Computed properties of CsNaWCl6 (P312)

CsNaWCl6 was built from CsNaMoCl6 (P312) by replacing Mo by W.

How was it computed?
Structure relaxed by r2SCAN in our DFT code. Relaxed separately: PBEsol (our DFT code) and the machine-learned potential SevenNet-0.

Computing times, on virtual CPUs of a shared Intel Xeon server
Method | k-points | One run
r2SCAN (our DFT code) | 5×5×4 | 3.9 min on 1 CPU
PBEsol (our DFT code) | 5×5×4 | 90 s on 1 CPU
MVS (VASP) | 5×5×4 | not given
r2SCAN+rVV10 (our DFT code) | 5×5×4 | 98 s on 1 CPU
HSE12s (VASP) | 3×3×2 | not given
SevenNet-0 | n/a | under 1 s on 1 CPU
One run is the wall time to compute the 9-atom cell from scratch, at fixed geometry with those k-points, plus any analysis of its bands, orbitals and charges, which differs between methods.

What does the calculation predict?
Property | Method and value
Formation energy (eV/atom) | r2SCAN gives −1.466, PBEsol gives −1.306, SevenNet-0 gives −1.432
Volume per atom (Å³) | r2SCAN gives 33.92, PBEsol gives 33.16, SevenNet-0 gives 35.18
Bulk modulus (GPa) | PBEsol gives 12
Shear modulus (GPa) | PBEsol gives 3
Debye temperature from elasticity (K) | PBEsol gives 109
Highest TO phonon at Γ (cm⁻¹) | r2SCAN gives 342, PBEsol gives 342, SevenNet-0 gives 282

It has no band gap in r2SCAN. The hybrid HSE06 in our DFT code has no result, as its electronic state failed the program's own checks. The hybrid HSE06 in the program VASP has no result, as it failed a test of convergence.

What is known of its stability?
At 0 K, r2SCAN finds no imaginary vibration at the zone centre, though SevenNet-0 finds almost no stiffness against one strain.

Where are the atoms?
data_CsNaWCl6
_symmetry_space_group_name_H-M 'P312'
_symmetry_Int_Tables_number 149
_cell_length_a 6.803
_cell_length_b 6.803
_cell_length_c 7.616
_cell_angle_alpha 90
_cell_angle_beta 90
_cell_angle_gamma 120
loop_
_atom_site_label
_atom_site_fract_x
_atom_site_fract_y
_atom_site_fract_z
Na1 0.3333 0.6667 0.5
Cl1 0.658 0.044 0.3194
W1 0.6667 0.3333 0.5
Cs1 0 0 0

Cs has 6 Cl at 3.48 Å; Na has 6 Cl at 2.77 Å; W has 6 Cl at 2.38 Å.